Computed properties of NaOsO3 (Pnma)

The starting structure is Materials Project mp-1105218.

How was it computed?
Structure relaxed by r2SCAN in our DFT code. Also run on that structure: the hybrid HSE06 (our DFT code). Relaxed separately: PBEsol (our DFT code) and the machine-learned potential MACE-MPA-0.

Computing times, on virtual CPUs of a shared AMD EPYC server
Method | k-points | One run
r2SCAN (our DFT code) | 6×4×6 | 80 s on 2 CPUs
r2SCAN (VASP) | 6×4×6 | not given
PBEsol (our DFT code) | 6×4×6 | 86 s on 1 CPU
TM (VASP) | 6×4×6 | not given
r2SCAN (our DFT code, second run) | 6×4×6 | 85 s on 2 CPUs
HSE06 (our DFT code) | 6×4×6 | 1.7 min on 8 CPUs
MACE-MPA-0 | n/a | 1.1 s on 1 CPU
One run is the wall time to compute the 20-atom cell from scratch, at fixed geometry with those k-points, plus any analysis of its bands, orbitals and charges, which differs between methods.

HSE06 tends to make a metal's bands too wide and its moments too large, so a GGA is often nearer to measurement. The density of states is a broadened average over interpolated bands, and can be 20% or more from the value at the Fermi level itself.

Where are the atoms?
The crystal is orthorhombic (Pnma). Its primitive cell in extended XYZ format, in Å:
20
Lattice="5.3709 0 0 0 7.5354 0 0 0 5.3087" pbc="T T T"
O 2.64 1.884 3.099
O 2.731 5.652 2.21
O 0.046 5.652 0.444
O 5.325 1.884 4.864
O 1.148 4.075 3.782
O 4.223 3.46 1.527
O 1.537 3.46 1.128
O 3.834 4.075 4.181
O 3.834 7.228 4.181
O 1.537 0.307 1.128
O 4.223 0.307 1.527
O 1.148 7.228 3.782
Na 0.194 1.884 2.597
Na 5.177 5.652 2.711
Na 2.492 5.652 5.252
Na 2.879 1.884 0.057
Os 0 0 0
Os 2.685 0 2.654
Os 2.685 3.768 2.654
Os 0 3.768 0

What is known of its stability?
At 0 K, PBEsol finds no imaginary vibration at the zone centre.

What does the calculation predict?
Property | r2SCAN | HSE06 | PBEsol | MACE-MPA-0
Formation energy (eV/atom) | −1.384 | n/a | −1.313 | −1.393
Volume per atom (Å³) | 10.74 | n/a | 10.74 | 11.11
Bulk modulus (GPa) | n/a | n/a | 153 | 146
Density of states within 0.4 eV of E_F (states/eV per atom) | 0.61 | 0.45 | 0.62 | n/a
Shear modulus (GPa) | n/a | n/a | 91 | 69
Debye temperature from elasticity (K) | n/a | n/a | 503 | 444

It has no band gap in r2SCAN, and the states at the Fermi level are mainly Os d and O p. It has none in HSE06 either.